Relaxed structures: Ru2GeSi

Films of Ru2GeSi were cut with (001) or (100) faces. Each has the bulk's composition, and bare surfaces. The in-plane lattice was held at the bulk's, and all atoms relaxed.

The (100) surface of Ru2GeSi (P21), 9.5 Å film, relaxed in r2SCAN (VASP):
16
Lattice="4.7845 0 0 0 4.7941 0 0 0 21.2464" pbc="T T F"
Ge 2.042 2.061 6.576
Ru 2.8 4.462 6.753
Si 0.384 4.412 7.455
Ru 4.31 1.904 7.632
Ru 1.84 3.031 8.898
Si 2.791 0.528 8.973
Ge 4.365 2.928 9.853
Ru 0.606 0.646 10.009
Ru 2.998 4.386 11.237
Ge 1.973 2.104 11.394
Ru 4.232 2 12.348
Si 0.399 4.503 12.273
Ru 1.918 3.127 13.614
Si 2.776 0.619 13.791
Ru 0.407 0.569 14.493
Ge 4.435 2.97 14.67
